Relaxed structures: Cu4Al3

Films of Cu4Al3 with (100) faces were cut to different thicknesses. Each has the bulk's composition, and bare surfaces. Indices refer to the conventional cell of the ordered crystal (C2/m). On the cubic axes of the simpler crystal in which Al and Cu aren't told apart, (100) is of the type {221}. The in-plane lattice was held at the bulk's, and all atoms relaxed.

The (100) surface of Cu4Al3 (C2/m), 4.2 Å film, relaxed in PBEsol (GPAW):
7
Lattice="7.767 0 0 0 2.7422 0 0 0 16.6367" pbc="T T F"
Cu 6.657 1.371 6.77
Cu 4.637 0 6.998
Al 2.672 1.371 7.584
Al 0.249 0 8.318
Al 5.593 1.371 9.053
Cu 3.628 0 9.638
Cu 1.609 1.371 9.867

The (100) surface of Cu4Al3 (C2/m), 8.4 Å film, relaxed in PBEsol (GPAW):
14
Lattice="7.767 0 0 0 2.7422 0 0 0 20.8587" pbc="T T F"
Cu 5.122 0 6.77
Cu 7.177 1.371 6.97
Al 3.128 1.371 7.318
Al 0.951 0 8.337
Al 5.557 1.371 8.859
Cu 3.47 0 9.537
Cu 7.059 0 10.399
Cu 1.456 1.371 10.46
Cu 5.044 1.371 11.322
Al 2.958 0 12
Al 7.563 1.371 12.521
Al 5.386 0 13.541
Cu 1.337 0 13.888
Cu 3.392 1.371 14.088

The (100) surface of Cu4Al3 (C2/m), 12.7 Å film, relaxed in PBEsol (GPAW):
21
Lattice="7.767 0 0 0 2.7422 0 0 0 25.0807" pbc="T T F"
Cu 6.694 1.371 6.719
Cu 4.663 0 7.023
Al 2.676 1.371 7.57
Al 0.352 0 8.234
Al 5.623 1.371 8.95
Cu 3.564 0 9.557
Cu 1.457 1.371 10.125
Cu 7.049 0 10.667
Cu 4.908 1.371 11.331
Al 2.809 0 11.921
Al 0.498 1.371 12.54
Al 5.955 0 13.16
Cu 3.856 1.371 13.749
Cu 1.715 0 14.413
Cu 7.307 1.371 14.956
Cu 5.2 0 15.524
Al 3.141 1.371 16.131
Al 0.645 0 16.847
Al 6.088 1.371 17.511
Cu 4.101 0 18.058
Cu 2.069 1.371 18.361
